Relaxed structures: RbOs2O6

Biaxial strain was applied to RbOs2O6 in the (001) plane. Positive strain is tensile. The atoms and the rest of the lattice relaxed, so that the only stress is the imposed one.

RbOs2O6 (Fd-3m), relaxed in PBEsol (Quantum ESPRESSO):
{"group": "Fd-3m", "origin": 2, "cell": {"a": 10.116}, "sites": [["O", "48f", 0.0649, 0.375, 0.875], ["Os", "16d", 0, 0, 0.5], ["Rb", "8a", 0.125, 0.125, 0.125]]}

RbOs2O6 (Fd-3m), +1% biaxial strain in the (001) plane, relaxed in PBEsol (Quantum ESPRESSO):
{"group": "I4_1/amd", "origin": 2, "cell": {"a": 7.225, "c": 10.037}, "sites": [["O", "8e", 0, 0.25, 0.0642], ["O", "16g", 0.1892, 0.0608, 0.875], ["Os", "8c", 0, 0, 0], ["Rb", "4b", 0, 0.25, 0.375]]}

RbOs2O6 (Fd-3m), +2% biaxial strain in the (001) plane, relaxed in PBEsol (Quantum ESPRESSO):
{"group": "I4_1/amd", "origin": 2, "cell": {"a": 7.296, "c": 9.956}, "sites": [["O", "8e", 0, 0.25, 0.0641], ["O", "16g", 0.1881, 0.0619, 0.875], ["Os", "8c", 0, 0, 0], ["Rb", "4b", 0, 0.25, 0.375]]}

RbOs2O6 (Fd-3m), +3% biaxial strain in the (001) plane, relaxed in PBEsol (Quantum ESPRESSO):
{"group": "I4_1/amd", "origin": 2, "cell": {"a": 7.368, "c": 9.877}, "sites": [["O", "8e", 0, 0.25, 0.0645], ["O", "16g", 0.1869, 0.0631, 0.875], ["Os", "8c", 0, 0, 0], ["Rb", "4b", 0, 0.25, 0.375]]}

RbOs2O6 (Fd-3m), +3% biaxial strain in the (001) plane, other dimensions held, relaxed in PBEsol (Quantum ESPRESSO):
{"group": "I4_1/amd", "origin": 2, "cell": {"a": 7.368, "c": 10.116}, "sites": [["O", "8e", 0, 0.25, 0.0628], ["O", "16g", 0.1856, 0.0644, 0.875], ["Os", "8c", 0, 0, 0], ["Rb", "4b", 0, 0.25, 0.375]]}
